Trigonal Ta2PdNi3Al2 from first principles

Ta2PdNi3Al2 was derived from Zr2PdNi3Al2 (P3m1) by replacing Zr by Ta.

How was it computed?
r2SCAN: meta-GGA DFT (VASP), gave the structure
HSE06: hybrid DFT (VASP), at the r2SCAN geometry
RPA@r2SCAN: random-phase approximation (VASP), at the r2SCAN geometry

Computing times, on virtual CPUs of a shared AMD EPYC server
Method | k-points | One run
r2SCAN (VASP) | 10×10×4 | not given
r2SCAN (GPAW) | 10×10×4 | 6 min on 8 CPUs
r2SCAN+rVV10 (VASP) | 10×10×4 | not given
r2SCAN-L (VASP) | 10×10×4 | not given
HSE06 (VASP) | 8×8×4 | not given
RPA@r2SCAN (VASP) | n/a | not given
One run is the wall time to compute the 8-atom cell from scratch, at fixed geometry with those k-points, plus any analysis of its bands, orbitals and charges, which differs between methods. HSE06 (VASP) takes its exact exchange from every second k-point along each axis. The RPA's time for a cell covers about twenty starts of its program, on the primitive cell and several k-meshes, which count as one run.

The properties listed below are for a state with no moment on Ni. The RPA's numerical error is about 5 meV per atom in a crystal with a clear gap and 15 in one without, or at times three times that, so it doesn't resolve smaller differences. Its formation energies count from magnetic elements whose own energies can be 0.1 to 0.2 eV per atom off. HSE06 tends to make a metal's bands too wide and its moments too large, so a GGA is often nearer to measurement. The density of states is a broadened average over interpolated bands, and can be 20% or more from the value at the Fermi level itself. A review of the runs doubts the density of states, as the average over energy may be far from the value at the Fermi level itself, and can even change the other way.

Where are the atoms?
The crystal is trigonal (P3m1). Its primitive cell in POSCAR format:
Ta2PdNi3Al2
1.0
4.0646 0 0
-2.0323 3.5201 0
0 0 7.8322
Al Ni Ta Pd
2 3 2 1
Direct
0.6667 0.3333 0.2481
0.6667 0.3333 0.712
0 0 0.3249
0 0 0.6476
0.3333 0.6667 0.1594
0 0 0.0004
0.3333 0.6667 0.4824
0.3333 0.6667 0.8295

What does the calculation predict?
Property | Method and value
Formation energy (eV/atom) | r2SCAN gives −0.464, RPA@r2SCAN gives −0.422
Volume per atom (Å³) | r2SCAN gives 14.01
Density of states at E_F (states/eV per atom) | r2SCAN gives 0.50, HSE06 gives 0.34

It has no band gap in r2SCAN, and the states at the Fermi level are mainly Ni d and Ta d. It has none in HSE06 either. The force field EAM disagrees on the volume per atom, giving 15.19 Å³.

What is known of its stability?
At 0 K, the machine-learned potential PET-OMat-S finds no imaginary vibration in a supercell of 32 atoms.